Relaxed structures: FePd3Au

Films of FePd3Au with (001) faces were cut to different thicknesses. Each has the bulk's composition, and bare surfaces. Indices refer to the conventional cell of the ordered crystal (C2/c). The in-plane lattice was held at the bulk's, and all atoms relaxed.

The (001) surface of FePd3Au (C2/c), 4.5 Å film, spin-polarized, relaxed in PBEsol:
10
Lattice="4.7412 0 0 -2.3706 6.8508 0 0 0 15.2441" pbc="T T F"
Au 2.771 2.081 6.358
Pd 0.399 0.647 6.471
Pd 0.423 3.451 6.525
Pd 0.382 6.126 6.546
Fe 2.759 4.833 6.733
Fe 1.143 2.017 8.511
Pd 3.52 0.725 8.698
Pd 3.48 3.399 8.719
Pd -1.238 6.204 8.773
Au 1.131 4.77 8.886

The (001) surface of FePd3Au (C2/c), 4.5 Å film, spin-polarized, relaxed in r2SCAN:
10
Lattice="4.7819 0 0 -2.3909 6.9165 0 0 0 15.2441" pbc="T T F"
Au 2.811 2.103 6.316
Pd 0.415 0.656 6.449
Pd 0.451 3.486 6.532
Pd 0.394 6.182 6.548
Fe 2.784 4.893 6.729
Fe 1.152 2.024 8.516
Pd 3.541 0.734 8.696
Pd 3.485 3.431 8.712
Pd -1.261 6.261 8.795
Au 1.124 4.813 8.928

The (001) surface of FePd3Au (C2/c), 6.7 Å film, spin-polarized, relaxed in PBEsol:
15
Lattice="4.7412 0 0 -2.3706 6.8508 0 0 0 17.4882" pbc="T T F"
Au 2.766 2.079 6.416
Pd 0.411 0.668 6.512
Pd 0.422 3.425 6.523
Pd 0.409 6.137 6.493
Fe 2.839 4.831 6.662
Pd 3.519 0.738 8.744
Fe 1.149 1.999 8.744
Pd 3.519 3.409 8.744
Au 1.149 4.787 8.744
Pd -1.222 6.191 8.744
Fe -0.541 4.831 10.826
Pd 1.886 0.668 10.977
Pd 1.875 3.425 10.965
Pd 1.889 6.137 10.995
Au -0.469 2.079 11.072

The (001) surface of FePd3Au (C2/c), 6.7 Å film, spin-polarized, relaxed in r2SCAN:
15
Lattice="4.7819 0 0 -2.3909 6.9165 0 0 0 17.4882" pbc="T T F"
Au 2.815 2.099 6.374
Pd 0.429 0.672 6.487
Pd 0.454 3.451 6.514
Pd 0.425 6.189 6.471
Fe 2.901 4.891 6.643
Pd 3.55 0.752 8.744
Fe 1.159 2.007 8.744
Pd 3.55 3.442 8.744
Au 1.159 4.837 8.744
Pd -1.232 6.25 8.744
Fe -0.583 4.891 10.846
Pd 1.888 0.672 11.001
Pd 1.864 3.451 10.974
Pd 1.892 6.189 11.018
Au -0.498 2.099 11.114

The (001) surface of FePd3Au (C2/c), 9.0 Å film, spin-polarized, relaxed in PBEsol:
20
Lattice="4.7412 0 0 -2.3706 6.8508 0 0 0 19.7323" pbc="T T F"
Au 2.771 2.074 6.395
Pd 0.411 0.656 6.511
Pd 0.422 3.421 6.52
Pd 0.395 6.127 6.511
Fe 2.809 4.818 6.671
Pd 3.518 0.719 8.72
Fe 1.17 1.992 8.688
Pd 3.492 3.412 8.729
Au 1.118 4.769 8.778
Pd -1.237 6.165 8.772
Pd 1.93 0.686 10.961
Au -0.425 2.082 10.954
Pd 1.942 3.439 11.003
Fe -0.478 4.858 11.044
Pd 1.916 6.131 11.012
Fe 2.625 2.033 13.061
Pd 0.298 0.723 13.221
Pd 0.271 3.429 13.212
Pd 0.281 6.194 13.222
Au 2.663 4.776 13.338

The (001) surface of FePd3Au (C2/c), 9.0 Å film, spin-polarized, relaxed in r2SCAN:
20
Lattice="4.7819 0 0 -2.3909 6.9165 0 0 0 19.7323" pbc="T T F"
Au 2.825 2.093 6.33
Pd 0.436 0.661 6.47
Pd 0.461 3.449 6.496
Pd 0.415 6.177 6.483
Fe 2.865 4.866 6.64
Pd 3.55 0.731 8.698
Fe 1.195 1.995 8.663
Pd 3.519 3.443 8.708
Au 1.129 4.816 8.779
Pd -1.248 6.221 8.764
Pd 1.947 0.696 10.968
Au -0.431 2.1 10.954
Pd 1.961 3.473 11.024
Pd 1.931 6.186 11.035
Fe -0.496 4.922 11.069
Fe 2.616 2.051 13.092
Pd 0.284 0.739 13.249
Pd 0.238 3.467 13.236
Pd 0.263 6.256 13.262
Au 2.655 4.823 13.403
